Relaxed structures: InGaO3

One point defect at a time was put into InGaO3: Ga vacancy; In-on-Ga antisite; In vacancy. The perfect cell has 40 atoms. Its lattice was held, and the atoms relaxed.

A neutral Ga vacancy in InGaO3 (R-3), 40-atom cell, spin-polarized, relaxed in PBE (Quantum ESPRESSO):
{"group": "R3", "cell": {"a": 10.587, "c": 14.268}, "sites": [["Ga", "3a", 0, 0, 0.6483], ["Ga", "9b", 0.0008, 0.4961, 0.6473], ["Ga", "9b", 0.1649, 0.8307, 0.6839], ["In", "3a", 0, 0, 0.1603], ["In", "3a", 0, 0, 0.8614], ["In", "9b", 0.1652, 0.3362, 0.4706], ["In", "9b", 0.1667, 0.8302, 0.1998], ["O", "9b", 0.008, 0.3215, 0.0751], ["O", "9b", 0.011, 0.826, 0.0808], ["O", "9b", 0.0117, 0.8574, 0.7438], ["O", "9b", 0.0264, 0.6775, 0.589], ["O", "9b", 0.0267, 0.1772, 0.5845], ["O", "9b", 0.1539, 0.6982, 0.0806], ["O", "9b", 0.1583, 0.478, 0.5877], ["O", "9b", 0.1686, 0.0127, 0.25]]}

A neutral In-on-Ga antisite in InGaO3 (R-3), 40-atom cell, relaxed in PBE (Quantum ESPRESSO):
{"group": "R3", "cell": {"a": 10.587, "c": 14.268}, "sites": [["Ga", "3a", 0, 0, 0.6485], ["Ga", "9b", 0.0005, 0.5001, 0.3514], ["Ga", "9b", 0.0053, 0.5033, 0.6491], ["In", "3a", 0, 0, 0.1371], ["In", "3a", 0, 0, 0.3554], ["In", "3a", 0, 0, 0.8615], ["In", "9b", 0.0009, 0.5012, 0.8626], ["In", "9b", 0.1679, 0.3378, 0.4728], ["O", "9b", 0.0098, 0.8234, 0.0778], ["O", "9b", 0.0101, 0.3553, 0.7439], ["O", "9b", 0.013, 0.8582, 0.7452], ["O", "9b", 0.0228, 0.1777, 0.5871], ["O", "9b", 0.0239, 0.6787, 0.5887], ["O", "9b", 0.1572, 0.478, 0.5879], ["O", "9b", 0.1631, 0.0166, 0.2509], ["O", "9b", 0.1652, 0.6909, 0.0817]]}
